Monoclinic KRbAl2S4 from first principles

KRbAl2S4 was derived from RbAlS2 (Ama2) by replacing 50% of the Rb by K in an ordered pattern.

How was it computed?
Our DFT code relaxed the cell in HSE06, with our DFT code's soft PAW datasets, plane waves to 420 eV, Gaussian smearing of 0.02 eV. A copy was also relaxed with r2SCAN (our DFT code) and the machine-learned potential SevenNet-0.

Computing times, on virtual CPUs of a shared AMD EPYC server
Method | k-points | One run
HSE06 (our DFT code) | 5×4×4 | 76 s on 2 CPUs
r2SCAN (our DFT code) | 5×4×4 | 56 s on 1 CPU
rSCAN (Quantum ESPRESSO) | 5×4×4 | not given
DD-PBE0 (VASP) | 3×2×2 | not given
HSE06+BSE (VASP) | 4×4×4 | not given
SevenNet-0 | n/a | under 1 s on 1 CPU
One run is the wall time to compute the 8-atom cell from scratch, at fixed geometry with those k-points, plus any analysis of its bands, orbitals and charges, which differs between methods. One run of DD-PBE0 (VASP) leaves out the run for its permittivity. The time of a method with +BSE in its name includes its semilocal bands and screening, but not the run whose gap it borrows.

The formation energy's elemental references include the S8 molecule.

Where are the atoms?
The crystal is monoclinic (Pm). Its primitive cell in POSCAR format:
KRbAl2S4
1.0
5.8086 0 0
0 6.2165 3.5733
0 -6.1376 3.4363
Al S K Rb
2 4 1 1
Direct
0.9997 0.3976 0.3926
0.5003 0.3976 0.3926
0.25 0.6537 0.4291
0.75 0.472 0.6644
0.25 0.1299 0.3255
0.75 0.2955 0.109
0.25 0.1634 0.82
0.75 0.8226 0.1992

What is known of its stability?
At 0 K, HSE06 finds no imaginary vibration at the zone centre, though PBEsol in our DFT code finds almost no stiffness against one strain.

What does the calculation predict?
Property | Method and value
Band gap (eV) | HSE06 gives 4.17, r2SCAN gives 3.76
Formation energy (eV/atom) | HSE06 gives −1.421, r2SCAN gives −1.500, SevenNet-0 gives −1.290
Volume per atom (Å³) | HSE06 gives 31.43, r2SCAN gives 30.60, SevenNet-0 gives 32.39
Harmonic-mean electron mass (m_e) | r2SCAN gives 0.388
Harmonic-mean hole mass (m_e) | r2SCAN gives 3.05

In HSE06 the gap is indirect. The hybrid DD-PBE0 in the program VASP disagrees on the band gap, giving 5.55 eV. Local-orbital LDA in the program CP2K disagrees on the volume per atom, giving 27.97 Å³. Excitons were added by the Bethe-Salpeter equation (HSE06+BSE, in VASP), on PBEsol bands moved rigidly to the gap of HSE06. The equation's k-mesh and limited bands can put its refractive index 5% off, or 10% near the absorption edge. HSE06's gap is often 1 to 3 eV too narrow in a wide-gap crystal, and about 1 eV in a thin film, which puts the excitons too low by as much, and an index up to 15% too high. In HSE06+BSE, the mean refractive index at 589 nm is 2.00.